Relaxed structures: ScTi2Co3

One point defect at a time was put into ScTi2Co3: Sc vacancy; Co-on-Ti antisite. The perfect cell has 24 atoms. Its lattice was held, and the atoms relaxed.

ScTi2Co3 (P4/mmm), spin-polarized, relaxed in r2SCAN+rVV10:
{"group": "P4/mmm", "cell": {"a": 3.016, "c": 9.179}, "sites": [["Co", "1d", 0.5, 0.5, 0.5], ["Co", "2h", 0.5, 0.5, 0.1888], ["Sc", "1a", 0, 0, 0], ["Ti", "2g", 0, 0, 0.3368]]}

A neutral Sc vacancy in ScTi2Co3 (P4/mmm), 24-atom cell, spin-polarized, relaxed in r2SCAN (doubtful):
{"group": "I4/mmm", "cell": {"a": 6.053, "c": 18.418}, "sites": [["Co", "8f", 0.25, 0.25, 0.25], ["Co", "16m", 0.2463, 0.2463, 0.4048], ["Sc", "2b", 0, 0, 0.5], ["Sc", "4c", 0, 0.5, 0], ["Ti", "4e", 0, 0, 0.1636], ["Ti", "4e", 0, 0, 0.3314], ["Ti", "8g", 0, 0.5, 0.1682]]}

A neutral Sc vacancy in ScTi2Co3 (P4/mmm), 24-atom cell, spin-polarized, relaxed in PBEsol:
{"group": "I4/mmm", "cell": {"a": 5.911, "c": 18.353}, "sites": [["Co", "8f", 0.25, 0.25, 0.25], ["Co", "16m", 0.245, 0.245, 0.4036], ["Sc", "2b", 0, 0, 0.5], ["Sc", "4c", 0, 0.5, 0], ["Ti", "4e", 0, 0, 0.1626], ["Ti", "4e", 0, 0, 0.3305], ["Ti", "8g", 0, 0.5, 0.1683]]}

A neutral Sc vacancy in ScTi2Co3 (P4/mmm), 24-atom cell, spin-polarized, relaxed in r2SCAN+rVV10 (doubtful):
{"group": "I4/mmm", "cell": {"a": 6.033, "c": 18.359}, "sites": [["Co", "8f", 0.25, 0.25, 0.25], ["Co", "16m", 0.2466, 0.2466, 0.4051], ["Sc", "2b", 0, 0, 0.5], ["Sc", "4c", 0, 0.5, 0], ["Ti", "4e", 0, 0, 0.1635], ["Ti", "4e", 0, 0, 0.3314], ["Ti", "8g", 0, 0.5, 0.1682]]}

A neutral Co-on-Ti antisite in ScTi2Co3 (P4/mmm), 24-atom cell, spin-polarized, relaxed in r2SCAN (doubtful):
{"group": "I4mm", "cell": {"a": 6.053, "c": 18.418}, "sites": [["Co", "2a", 0, 0, 0.1697], ["Co", "8c", 0.2472, 0.2472, 0.0955], ["Co", "8c", 0.2493, 0.2493, 0.4053], ["Co", "8c", 0.2494, 0.2494, 0.7492], ["Sc", "2a", 0, 0, 0.0029], ["Sc", "2a", 0, 0, 0.4997], ["Sc", "4b", 0, 0.5, 0.4999], ["Ti", "2a", 0, 0, 0.3267], ["Ti", "2a", 0, 0, 0.6671], ["Ti", "2a", 0, 0, 0.8311], ["Ti", "4b", 0, 0.5, 0.1696], ["Ti", "4b", 0, 0.5, 0.3319]]}

A neutral Co-on-Ti antisite in ScTi2Co3 (P4/mmm), 24-atom cell, spin-polarized, relaxed in PBEsol:
{"group": "I4mm", "cell": {"a": 5.911, "c": 18.353}, "sites": [["Co", "2a", 0, 0, 0.1729], ["Co", "8c", 0.2434, 0.2434, 0.7495], ["Co", "8c", 0.2478, 0.2478, 0.4033], ["Co", "8c", 0.2482, 0.2482, 0.5972], ["Sc", "2a", 0, 0, 0.0069], ["Sc", "2a", 0, 0, 0.4977], ["Sc", "4b", 0, 0.5, 0.0002], ["Ti", "2a", 0, 0, 0.3212], ["Ti", "2a", 0, 0, 0.6675], ["Ti", "2a", 0, 0, 0.8331], ["Ti", "4b", 0, 0.5, 0.1694], ["Ti", "4b", 0, 0.5, 0.3308]]}

A neutral Co-on-Ti antisite in ScTi2Co3 (P4/mmm), 24-atom cell, spin-polarized, relaxed in r2SCAN+rVV10:
{"group": "I4mm", "cell": {"a": 6.033, "c": 18.359}, "sites": [["Co", "2a", 0, 0, 0.1698], ["Co", "8c", 0.2472, 0.2472, 0.0953], ["Co", "8c", 0.2493, 0.2493, 0.4054], ["Co", "8c", 0.2493, 0.2493, 0.7492], ["Sc", "2a", 0, 0, 0.0029], ["Sc", "2a", 0, 0, 0.4996], ["Sc", "4b", 0, 0.5, 0.5], ["Ti", "2a", 0, 0, 0.3266], ["Ti", "2a", 0, 0, 0.6671], ["Ti", "2a", 0, 0, 0.8312], ["Ti", "4b", 0, 0.5, 0.1695], ["Ti", "4b", 0, 0.5, 0.3319]]}
